Relaxed structures: ZrCu2Zn

Films of ZrCu2Zn with (110) faces were cut to different thicknesses. Each has the bulk's composition, and bare surfaces. The in-plane lattice was held at the bulk's, and all atoms relaxed.

ZrCu2Zn (Fm-3m), relaxed in r2SCAN+D3(BJ):
{"group": "Fm-3m", "cell": {"a": 6.119}, "sites": [["Cu", "8c", 0.25, 0.25, 0.25], ["Zn", "4b", 0, 0, 0.5], ["Zr", "4a", 0, 0, 0]]}

The (110) surface of ZrCu2Zn (Fm-3m), 4.3 Å film, relaxed in r2SCAN:
8
Lattice="4.3564 0 0 0 6.1609 0 0 0 15.1649" pbc="T T F"
Cu 0 1.505 6.183
Cu 0 4.656 6.183
Zn 2.178 0 6.469
Zr 2.178 3.08 6.896
Zr 0 0 8.269
Zn 0 3.08 8.696
Cu 2.178 1.576 8.982
Cu 2.178 4.585 8.982

The (110) surface of ZrCu2Zn (Fm-3m), 4.3 Å film, relaxed in PBEsol:
8
Lattice="4.3299 0 0 0 6.1234 0 0 0 15.1649" pbc="T T F"
Cu 0 1.526 6.201
Cu 0 4.597 6.201
Zn 2.165 0 6.482
Zr 2.165 3.062 6.901
Zr 0 0 8.264
Zn 0 3.062 8.683
Cu 2.165 1.535 8.963
Cu 2.165 4.588 8.963

The (110) surface of ZrCu2Zn (Fm-3m), 4.3 Å film, relaxed in r2SCAN+D3(BJ):
8
Lattice="4.3267 0 0 0 6.1189 0 0 0 15.1649" pbc="T T F"
Cu 0 1.49 6.153
Cu 0 4.629 6.153
Zn 2.163 0 6.438
Zr 2.163 3.059 6.912
Zr 0 0 8.253
Zn 0 3.059 8.727
Cu 2.163 1.569 9.012
Cu 2.163 4.55 9.012

The (110) surface of ZrCu2Zn (Fm-3m), 6.5 Å film, relaxed in r2SCAN:
12
Lattice="4.3564 0 0 0 6.1609 0 0 0 17.3299" pbc="T T F"
Zr 2.178 3.08 6.394
Cu 0 1.52 6.526
Cu 0 4.641 6.526
Zn 2.178 0 6.702
Zr 0 0 8.665
Cu 2.178 1.725 8.665
Zn 0 3.08 8.665
Cu 2.178 4.436 8.665
Zn 2.178 0 10.628
Cu 0 1.52 10.804
Cu 0 4.641 10.804
Zr 2.178 3.08 10.936

The (110) surface of ZrCu2Zn (Fm-3m), 6.5 Å film, relaxed in PBEsol:
12
Lattice="4.3299 0 0 0 6.1234 0 0 0 17.3299" pbc="T T F"
Zr 2.165 3.062 6.421
Cu 0 1.502 6.533
Cu 0 4.621 6.533
Zn 2.165 0 6.706
Zr 0 0 8.665
Cu 2.165 1.708 8.665
Zn 0 3.062 8.665
Cu 2.165 4.415 8.665
Zn 2.165 0 10.624
Cu 0 1.502 10.797
Cu 0 4.621 10.797
Zr 2.165 3.062 10.909

The (110) surface of ZrCu2Zn (Fm-3m), 6.5 Å film, relaxed in r2SCAN+D3(BJ):
12
Lattice="4.3267 0 0 0 6.1189 0 0 0 17.3299" pbc="T T F"
Zr 2.163 3.059 6.386
Cu 0 1.495 6.519
Cu 0 4.624 6.519
Zn 2.163 0 6.7
Zr 0 0 8.665
Cu 2.163 1.717 8.665
Zn 0 3.059 8.665
Cu 2.163 4.402 8.665
Zn 2.163 0 10.63
Cu 0 1.495 10.81
Cu 0 4.624 10.81
Zr 2.163 3.059 10.944

The (110) surface of ZrCu2Zn (Fm-3m), 8.7 Å film, relaxed in r2SCAN:
16
Lattice="4.3564 0 0 0 6.1609 0 0 0 19.4948" pbc="T T F"
Zr 2.178 3.08 6.326
Zn 2.178 0 6.65
Cu 0 1.608 6.592
Cu 0 4.552 6.592
Cu 2.178 1.671 8.548
Cu 2.178 4.49 8.548
Zr 0 0 8.663
Zn 0 3.08 8.776
Zn 2.178 0 10.719
Zr 2.178 3.08 10.832
Cu 0 1.41 10.947
Cu 0 4.751 10.947
Zn 0 3.08 12.845
Cu 2.178 1.472 12.903
Cu 2.178 4.689 12.903
Zr 0 0 13.169

The (110) surface of ZrCu2Zn (Fm-3m), 8.7 Å film, relaxed in PBEsol:
16
Lattice="4.3299 0 0 0 6.1234 0 0 0 19.4948" pbc="T T F"
Zr 2.165 3.062 6.346
Cu 0 1.594 6.614
Cu 0 4.529 6.614
Zn 2.165 0 6.659
Cu 2.165 1.66 8.554
Cu 2.165 4.463 8.554
Zr 0 0 8.673
Zn 0 3.062 8.789
Zn 2.165 0 10.706
Zr 2.165 3.062 10.822
Cu 0 1.402 10.941
Cu 0 4.722 10.941
Zn 0 3.062 12.835
Cu 2.165 1.467 12.881
Cu 2.165 4.656 12.881
Zr 0 0 13.149

The (110) surface of ZrCu2Zn (Fm-3m), 8.7 Å film, relaxed in r2SCAN+D3(BJ):
16
Lattice="4.3267 0 0 0 6.1189 0 0 0 19.4948" pbc="T T F"
Zr 2.163 3.059 6.322
Zn 2.163 0 6.65
Cu 0 1.575 6.591
Cu 0 4.543 6.591
Cu 2.163 1.661 8.549
Cu 2.163 4.458 8.549
Zr 0 0 8.674
Zn 0 3.059 8.771
Zn 2.163 0 10.724
Zr 2.163 3.059 10.821
Cu 0 1.399 10.946
Cu 0 4.72 10.946
Zn 0 3.059 12.845
Cu 2.163 1.484 12.904
Cu 2.163 4.635 12.904
Zr 0 0 13.173

The (110) surface of ZrCu2Zn (Fm-3m), 10.8 Å film, relaxed in r2SCAN:
20
Lattice="4.3564 0 0 0 6.1609 0 0 0 21.6598" pbc="T T F"
Zr 2.178 3.08 6.373
Cu 0 1.553 6.532
Cu 0 4.607 6.532
Zn 2.178 0 6.648
Zr 0 0 8.638
Cu 2.178 1.649 8.593
Cu 2.178 4.512 8.593
Zn 0 3.08 8.675
Zn 2.178 0 10.83
Cu 0 1.525 10.83
Zr 2.178 3.08 10.83
Cu 0 4.636 10.83
Zr 0 0 13.022
Zn 0 3.08 12.984
Cu 2.178 1.649 13.066
Cu 2.178 4.512 13.066
Zn 2.178 0 15.012
Cu 0 1.553 15.128
Cu 0 4.607 15.128
Zr 2.178 3.08 15.287

The (110) surface of ZrCu2Zn (Fm-3m), 10.8 Å film, relaxed in PBEsol:
20
Lattice="4.3299 0 0 0 6.1234 0 0 0 21.6598" pbc="T T F"
Zr 2.165 3.062 6.405
Cu 0 1.537 6.556
Cu 0 4.586 6.556
Zn 2.165 0 6.667
Cu 2.165 1.635 8.61
Cu 2.165 4.489 8.61
Zr 0 0 8.655
Zn 0 3.062 8.686
Zn 2.165 0 10.83
Cu 0 1.519 10.83
Zr 2.165 3.062 10.83
Cu 0 4.604 10.83
Zr 0 0 13.004
Cu 2.165 1.635 13.05
Zn 0 3.062 12.974
Cu 2.165 4.489 13.05
Zn 2.165 0 14.993
Cu 0 1.537 15.104
Cu 0 4.586 15.104
Zr 2.165 3.062 15.254

The (110) surface of ZrCu2Zn (Fm-3m), 10.8 Å film, relaxed in r2SCAN+D3(BJ):
20
Lattice="4.3267 0 0 0 6.1189 0 0 0 21.6598" pbc="T T F"
Zr 2.163 3.059 6.372
Cu 0 1.522 6.539
Cu 0 4.597 6.539
Zn 2.163 0 6.656
Cu 2.163 1.642 8.6
Cu 2.163 4.477 8.6
Zr 0 0 8.656
Zn 0 3.059 8.675
Zn 2.163 0 10.83
Cu 0 1.521 10.83
Zr 2.163 3.059 10.83
Cu 0 4.598 10.83
Zr 0 0 13.004
Zn 0 3.059 12.985
Cu 2.163 1.642 13.06
Cu 2.163 4.477 13.06
Zn 2.163 0 15.004
Cu 0 1.522 15.121
Cu 0 4.597 15.121
Zr 2.163 3.059 15.288
